Relaxed structures: H4ScNF4

Hydrostatic pressure was applied to H4ScNF4. The atoms and the lattice relaxed at each pressure.

H4ScNF4 (I4/mcm), unstable to distortion according to a learned potential, relaxed in r2SCAN+D3(BJ) (VASP) (doubtful):
{"group": "I4/mcm", "cell": {"a": 5.464, "c": 13.279}, "sites": [["F", "8f", 0, 0, 0.1494], ["F", "8h", 0.1737, 0.3263, 0.5], ["H", "16l", 0.108, 0.392, 0.2947], ["N", "4b", 0, 0.5, 0.25], ["Sc", "4c", 0, 0, 0]]}

H4ScNF4 (I4/mcm), at 2 GPa, relaxed in r2SCAN+D3(BJ) (VASP):
{"group": "I4/mcm", "cell": {"a": 5.397, "c": 13.055}, "sites": [["F", "8f", 0, 0, 0.1512], ["F", "8h", 0.1685, 0.3315, 0.5], ["H", "16l", 0.1093, 0.3907, 0.2954], ["N", "4b", 0, 0.5, 0.25], ["Sc", "4c", 0, 0, 0]]}

H4ScNF4 (I4/mcm), at 2 GPa, relaxed in PBE+D3(BJ) (VASP):
{"group": "I4/mcm", "cell": {"a": 5.445, "c": 13.178}, "sites": [["F", "8f", 0, 0, 0.1505], ["F", "8h", 0.1705, 0.3295, 0.5], ["H", "16l", 0.1088, 0.3912, 0.2953], ["N", "4b", 0, 0.5, 0.25], ["Sc", "4c", 0, 0, 0]]}

H4ScNF4 (I4/mcm), at 4 GPa, relaxed in r2SCAN+D3(BJ) (VASP):
{"group": "I4/mcm", "cell": {"a": 5.345, "c": 12.879}, "sites": [["F", "8f", 0, 0, 0.1527], ["F", "8h", 0.165, 0.335, 0.5], ["H", "16l", 0.1104, 0.3896, 0.2959], ["N", "4b", 0, 0.5, 0.25], ["Sc", "4c", 0, 0, 0]]}

H4ScNF4 (I4/mcm), at 4 GPa, relaxed in PBE+D3(BJ) (VASP):
{"group": "I4/mcm", "cell": {"a": 5.386, "c": 12.986}, "sites": [["F", "8f", 0, 0, 0.152], ["F", "8h", 0.1664, 0.3336, 0.5], ["H", "16l", 0.11, 0.39, 0.2959], ["N", "4b", 0, 0.5, 0.25], ["Sc", "4c", 0, 0, 0]]}

H4ScNF4 (I4/mcm), at 6 GPa, relaxed in r2SCAN+D3(BJ) (VASP) (doubtful):
{"group": "I4/mcm", "cell": {"a": 5.301, "c": 12.736}, "sites": [["F", "8f", 0, 0, 0.1538], ["F", "8h", 0.1624, 0.3376, 0.5], ["H", "16l", 0.1113, 0.3887, 0.2963], ["N", "4b", 0, 0.5, 0.25], ["Sc", "4c", 0, 0, 0]]}

H4ScNF4 (I4/mcm), at 6 GPa, relaxed in PBE+D3(BJ) (VASP):
{"group": "I4/mcm", "cell": {"a": 5.337, "c": 12.83}, "sites": [["F", "8f", 0, 0, 0.1532], ["F", "8h", 0.1635, 0.3365, 0.5], ["H", "16l", 0.111, 0.389, 0.2964], ["N", "4b", 0, 0.5, 0.25], ["Sc", "4c", 0, 0, 0]]}
